Hexagonal NiAg3 from first principles

This crystal was derived from NiCu3 (P-6m2; itself made from Cu by substitution) by replacing Cu by Ag.

We optimised the atoms and lattice with plane-wave PBEsol, keeping the symmetry. We then ran r2SCAN on the result. For comparison we relaxed it with the machine-learned potential PET-OMat-S.

Computing times, on virtual CPUs of a shared Intel Xeon (Granite Rapids) server
Method | k-points | One run
PBEsol | 18×18×5 | 3.3 min on 1 CPU
r2SCAN | 18×18×5 | 3.6 min on 1 CPU
PET-OMat-S | n/a | 1.7 s on 1 CPU
One run is the wall time to compute the 4-atom cell from scratch, at fixed geometry with those k-points, plus any analysis of its bands, orbitals and charges, which differs between methods.

The plasma energy is the unscreened one, from the bands' slopes on the Fermi surface, which was sampled on a fine grid of its own, and not on the k-mesh. It is not the plasmon's energy, which is shifted by transitions between bands. Among metals that have been measured, Drude fits to optical data mostly come within 10% of such values for simple and noble metals. They are up to about 40% lower for transition metals and their compounds, and lower still for strongly correlated ones. The mean over directions is a root mean square. The spins were started parallel, and another order may lie lower.

The crystal is hexagonal (P-6m2). Its primitive cell in extended XYZ format, in Å:
4
Lattice="2.7747 0 0 -1.3874 2.403 0 0 0 9.0829" pbc="T T T"
Ni 0 0 0
Ag 0 1.602 2.12
Ag 0 0 4.541
Ag 0 1.602 6.962

Method | Formation energy (eV/atom) | Spin moment per atom (μB) | Volume per atom (Å³) | Drude plasma energy (mean over directions), in eV
PBEsol | 0.167 | 0.02 | 15.14 | 5.98
PET-OMat-S | 0.159 | n/a | 16.03 | n/a
r2SCAN | n/a | 0.10 | n/a | 6.89

It has no band gap in PBEsol, and the states at the Fermi level are mainly Ni d. With 23×23×6 k-points in place of 18×18×5, PBEsol gives a spin moment per atom of 0.07 μB.

At 0 K, PBEsol finds no imaginary vibration at the zone centre, though PET-OMat-S finds it unstable, with imaginary vibration in a supercell of 64 atoms (down to 30i cm⁻¹). In PBEsol it is unstable against its elements.